Tetragonal Sc6CoIr3Sn2 from first principles

This crystal was derived from Sc3Ir2Sn (P4/mmm) by replacing 25% of the Ir by Co in an ordered pattern.

Method
We optimised the atoms and lattice with plane-wave PBEsol, keeping the symmetry. For comparison we relaxed it with the hybrid HSE06 and the machine-learned potential SevenNet-0.

Computing times, on virtual CPUs of a shared AMD EPYC server
Method | k-points | One run
PBEsol | 7×7×7 | 2.2 min on 1 CPU
r2SCAN | 7×7×7 | 86 s on 2 CPUs
HSE06 | 7×7×7 | 2 min on 16 CPUs
SevenNet-0 | n/a | under 1 s on 1 CPU
PBEsol+DMFT (w2dynamics) | 8×8×8 | not given
One run is the wall time to compute the 12-atom cell from scratch, at fixed geometry with those k-points, plus any analysis of its bands, orbitals and charges, which differs between methods. DMFT's k-points and times are for primitive cells, which can have fewer atoms, and one run covers its bands and all the iterations of its loop.

HSE06 tends to make a metal's bands too wide and its moments too large, so a GGA is often nearer to measurement. Bulk Sc6CoIr3Sn2 was computed with parallel spins. At its relaxed geometry under PBEsol, the lower of two antiparallel starts ends within 15 meV per magnetic atom, so the true order is left open.

Structure
{"space_group": "I4mm (No. 107)", "abc_angstrom": [4.398, 4.398, 22.386], "angles": [90, 90, 90], "sites": [["Sc", "4b", 0, 0.5, 0.0019], ["Sc", "4b", 0, 0.5, 0.1452], ["Sc", "4b", 0, 0.5, 0.353], ["Sn", "2a", 0, 0, 0.2487], ["Sn", "2a", 0, 0, 0.7494], ["Co", "2a", 0, 0, 0.0746], ["Ir", "2a", 0, 0, 0.5751], ["Ir", "2a", 0, 0, 0.4255], ["Ir", "2a", 0, 0, 0.9261]]}

Properties
Property | PBEsol | HSE06 | SevenNet-0
Formation energy (eV/atom) | −0.784 | n/a | −0.837
Spin moment per atom (μB) | 0.03 | 0.08 | n/a
Volume per atom (Å³) | 18.04 | n/a | 18.80
Bulk modulus (GPa) | 108 | n/a | 107

It has no band gap in PBEsol. It has none in HSE06 either. Dynamical mean-field theory (PBEsol+DMFT in w2dynamics; U = 7.3 eV and J = 0.88 eV on Co d) describes the paramagnet at 600 K. Such results depend on U and J. The paramagnet is a Fermi liquid. It has a mass enhancement of 1.2 and no large unscreened d moment.

Stability
At 0 K, PBEsol finds no imaginary vibration at the zone centre. Its PBEsol energy of mixing from Sc3Ir2Sn and Sc3Co2Sn in the P4/mmm structure is −4 meV/atom.